Relaxed structures: CaMgC4

In CaMgC4, every Ca atom was replaced by Be, Sr or Ba. Each began in the structure of CaMgC4, and the atoms and the lattice relaxed within its symmetry.

CaMgC4 (Cmmm), relaxed in SCAN (VASP):
{"group": "Cmmm", "cell": {"a": 5.512, "b": 6.301, "c": 5.201}, "sites": [["C", "4h", 0.1128, 0, 0.5], ["C", "4i", 0, 0.4009, 0], ["Ca", "2a", 0, 0, 0], ["Mg", "2c", 0, 0.5, 0.5]]}

MgBeC4 (Cmmm), unstable to distortion according to a learned potential, relaxed in PBEsol (our DFT code):
{"group": "Cmmm", "cell": {"a": 4.737, "b": 5.622, "c": 4.968}, "sites": [["Be", "2a", 0, 0, 0], ["C", "4g", 0.1322, 0.5, 0], ["C", "4j", 0, 0.1118, 0.5], ["Mg", "2c", 0, 0.5, 0.5]]}

MgBeC4 (Cmmm), unstable to distortion according to a learned potential, relaxed in SCAN (VASP):
{"group": "Cmmm", "cell": {"a": 4.703, "b": 5.638, "c": 5.071}, "sites": [["Be", "2a", 0, 0, 0], ["C", "4g", 0.132, 0.5, 0], ["C", "4j", 0, 0.1107, 0.5], ["Mg", "2c", 0, 0.5, 0.5]]}

SrMgC4 (Cmmm), unstable to distortion according to a learned potential, relaxed in PBEsol (our DFT code):
{"group": "Cmmm", "cell": {"a": 5.565, "b": 6.64, "c": 5.404}, "sites": [["C", "4h", 0.1126, 0, 0.5], ["C", "4i", 0, 0.4053, 0], ["Mg", "2c", 0, 0.5, 0.5], ["Sr", "2a", 0, 0, 0]]}

SrMgC4 (Cmmm), unstable to distortion according to a learned potential, relaxed in SCAN (VASP):
{"group": "Cmmm", "cell": {"a": 5.567, "b": 6.69, "c": 5.451}, "sites": [["C", "4h", 0.1119, 0, 0.5], ["C", "4i", 0, 0.4066, 0], ["Mg", "2c", 0, 0.5, 0.5], ["Sr", "2a", 0, 0, 0]]}

BaMgC4 (Cmmm), unstable to distortion according to a learned potential, relaxed in PBEsol (our DFT code):
{"group": "Cmmm", "cell": {"a": 5.664, "b": 7.081, "c": 5.709}, "sites": [["Ba", "2a", 0, 0, 0], ["C", "4h", 0.1109, 0, 0.5], ["C", "4i", 0, 0.4111, 0], ["Mg", "2c", 0, 0.5, 0.5]]}

BaMgC4 (Cmmm), unstable to distortion according to a learned potential, relaxed in SCAN (VASP):
{"group": "Cmmm", "cell": {"a": 5.674, "b": 7.141, "c": 5.772}, "sites": [["Ba", "2a", 0, 0, 0], ["C", "4h", 0.1102, 0, 0.5], ["C", "4i", 0, 0.4124, 0], ["Mg", "2c", 0, 0.5, 0.5]]}

BaMgC4 (Cmmm), held on the lattice of CaMgC4, relaxed in r2SCAN (our DFT code):
{"group": "Cmmm", "cell": {"a": 5.534, "b": 6.301, "c": 5.205}, "sites": [["Ba", "2a", 0, 0, 0], ["C", "4h", 0.1121, 0, 0.5], ["C", "4i", 0, 0.4029, 0], ["Mg", "2c", 0, 0.5, 0.5]]}

BaMgC4 (Cmmm), held on the lattice of CaMgC4, relaxed in PBEsol (our DFT code):
{"group": "Cmmm", "cell": {"a": 5.518, "b": 6.243, "c": 5.157}, "sites": [["Ba", "2a", 0, 0, 0], ["C", "4h", 0.1131, 0, 0.5], ["C", "4i", 0, 0.4015, 0], ["Mg", "2c", 0, 0.5, 0.5]]}

BaMgC4 (Cmmm), held on the lattice of CaMgC4, relaxed in SCAN (VASP):
{"group": "Cmmm", "cell": {"a": 5.512, "b": 6.301, "c": 5.201}, "sites": [["Ba", "2a", 0, 0, 0], ["C", "4h", 0.1125, 0, 0.5], ["C", "4i", 0, 0.4029, 0], ["Mg", "2c", 0, 0.5, 0.5]]}
